Relaxed structures: Cu2ScAlO4

A uniaxial stress strained Cu2ScAlO4 along [010]. Positive strain is tensile. Indices refer to the conventional cell of the ordered crystal (C2/m). On the hexagonal axes of the simpler crystal in which Al and Sc aren't told apart, [010] is of the type <11-20>. The atoms and the rest of the lattice relaxed, so that the only stress is the imposed one.

Cu2ScAlO4 (C2/m), -1% uniaxial strain along [010], relaxed in r2SCAN (VASP):
{"group": "C2/m", "cell": {"a": 11.478, "b": 2.999, "c": 5.313, "beta": 98.56}, "sites": [["Al", "2b", 0, 0.5, 0], ["Cu", "4i", 0.2493, 0, 0.2243], ["O", "4i", 0.0867, 0, 0.1732], ["O", "4i", 0.088, 0.5, 0.7233], ["Sc", "2c", 0, 0, 0.5]]}

Cu2ScAlO4 (C2/m), -1% uniaxial strain along [010], relaxed in PBEsol (VASP):
{"group": "C2/m", "cell": {"a": 11.431, "b": 2.995, "c": 5.305, "beta": 98.68}, "sites": [["Al", "2b", 0, 0.5, 0], ["Cu", "4i", 0.2494, 0, 0.225], ["O", "4i", 0.087, 0, 0.1745], ["O", "4i", 0.0883, 0.5, 0.7222], ["Sc", "2c", 0, 0, 0.5]]}

Cu2ScAlO4 (C2/m), -0.5% uniaxial strain along [010], relaxed in r2SCAN (VASP):
{"group": "C2/m", "cell": {"a": 11.469, "b": 3.015, "c": 5.307, "beta": 98.56}, "sites": [["Al", "2b", 0, 0.5, 0], ["Cu", "4i", 0.2494, 0, 0.2243], ["O", "4i", 0.0868, 0, 0.1731], ["O", "4i", 0.0878, 0.5, 0.7231], ["Sc", "2c", 0, 0, 0.5]]}

Cu2ScAlO4 (C2/m), -0.5% uniaxial strain along [010], relaxed in PBEsol (VASP):
{"group": "C2/m", "cell": {"a": 11.421, "b": 3.01, "c": 5.299, "beta": 98.68}, "sites": [["Al", "2b", 0, 0.5, 0], ["Cu", "4i", 0.2495, 0, 0.2251], ["O", "4i", 0.087, 0, 0.1743], ["O", "4i", 0.088, 0.5, 0.7219], ["Sc", "2c", 0, 0, 0.5]]}

Cu2ScAlO4 (C2/m), +0.5% uniaxial strain along [010], relaxed in r2SCAN (VASP):
{"group": "C2/m", "cell": {"a": 11.452, "b": 3.045, "c": 5.295, "beta": 98.57}, "sites": [["Al", "2b", 0, 0.5, 0], ["Cu", "4i", 0.2496, 0, 0.2244], ["O", "4i", 0.0868, 0, 0.1729], ["O", "4i", 0.0873, 0.5, 0.7227], ["Sc", "2c", 0, 0, 0.5]]}

Cu2ScAlO4 (C2/m), +0.5% uniaxial strain along [010], relaxed in PBEsol (VASP):
{"group": "C2/m", "cell": {"a": 11.401, "b": 3.04, "c": 5.287, "beta": 98.67}, "sites": [["Al", "2b", 0, 0.5, 0], ["Cu", "4i", 0.2497, 0, 0.2253], ["O", "4i", 0.0871, 0, 0.1739], ["O", "4i", 0.0875, 0.5, 0.7212], ["Sc", "2c", 0, 0, 0.5]]}

Cu2ScAlO4 (C2/m), +1% uniaxial strain along [010], relaxed in r2SCAN (VASP):
{"group": "C2/m", "cell": {"a": 11.442, "b": 3.06, "c": 5.288, "beta": 98.54}, "sites": [["Al", "2b", 0, 0.5, 0], ["Cu", "4i", 0.2497, 0, 0.2245], ["O", "4i", 0.0868, 0, 0.1727], ["O", "4i", 0.0871, 0.5, 0.7223], ["Sc", "2c", 0, 0, 0.5]]}

Cu2ScAlO4 (C2/m), +1% uniaxial strain along [010], relaxed in PBEsol (VASP):
{"group": "C2/m", "cell": {"a": 11.392, "b": 3.055, "c": 5.281, "beta": 98.65}, "sites": [["Al", "2b", 0, 0.5, 0], ["Cu", "4i", 0.2498, 0, 0.2255], ["O", "4i", 0.0871, 0, 0.1737], ["O", "4i", 0.0873, 0.5, 0.7209], ["Sc", "2c", 0, 0, 0.5]]}

Cu2ScAlO4 (C2/m), +1% uniaxial strain along [010], other dimensions held, relaxed in r2SCAN (VASP):
{"group": "C2/m", "cell": {"a": 11.46, "b": 3.06, "c": 5.301, "beta": 98.57}, "sites": [["Al", "2b", 0, 0.5, 0], ["Cu", "4i", 0.2497, 0, 0.2238], ["O", "4i", 0.0868, 0, 0.1728], ["O", "4i", 0.0871, 0.5, 0.7225], ["Sc", "2c", 0, 0, 0.5]]}

Cu2ScAlO4 (C2/m), +1% uniaxial strain along [010], other dimensions held, relaxed in PBEsol (VASP):
{"group": "C2/m", "cell": {"a": 11.411, "b": 3.055, "c": 5.293, "beta": 98.68}, "sites": [["Al", "2b", 0, 0.5, 0], ["Cu", "4i", 0.2498, 0, 0.2248], ["O", "4i", 0.0871, 0, 0.1739], ["O", "4i", 0.0873, 0.5, 0.721], ["Sc", "2c", 0, 0, 0.5]]}
